Computed properties of Ga3Al2P2Sb3 (R3m)

Ga3Al2P2Sb3 was derived from Ga3Al2As2Sb3 (R3m; itself made from GaSb by substitution) by replacing As by P.

Structure relaxed by PBE in the program VASP. Also run on that structure: rSCAN (VASP). Relaxed separately: the machine-learned potential PET-OMAD-S.

Computing times, on virtual CPUs of a shared server
Method | k-points | One run
PBE (VASP) | 7×7×7 | 4.2 min on 2 CPUs
rSCAN (VASP) | 7×7×7 | 10 min on 4 CPUs
PET-OMAD-S | n/a | under 1 s on 1 CPU
One run is the wall time to compute the 10-atom cell from scratch, at fixed geometry with those k-points, plus any analysis of its bands, orbitals and charges, which differs between methods.

The formation energy's elemental references include orthorhombic P.

data_Ga3Al2P2Sb3
_symmetry_space_group_name_H-M 'R3m'
_symmetry_Int_Tables_number 160
_cell_length_a 4.19
_cell_length_b 4.19
_cell_length_c 51.431
_cell_angle_alpha 90
_cell_angle_beta 90
_cell_angle_gamma 120
loop_
_atom_site_label
_atom_site_fract_x
_atom_site_fract_y
_atom_site_fract_z
Al1 0 0 0.993
Al2 0 0 0.6
Ga1 0 0 0.207
Ga2 0 0 0.8024
Ga3 0 0 0.398
P1 0 0 0.6466
P2 0 0 0.2536
Sb1 0 0 0.8543
Sb2 0 0 0.4499
Sb3 0 0 0.0454

At 0 K, PET-OMAD-S finds no imaginary vibration in a supercell of 40 atoms.

Band gap (eV): PBE gives 0.00, rSCAN gives 0.32
Formation energy (eV/atom): PBE gives −0.257, PET-OMAD-S gives −0.232
Volume per atom (Å³): PBE gives 26.07, PET-OMAD-S gives 24.99
Bulk modulus (GPa): PET-OMAD-S gives 60

It has no band gap in PBE.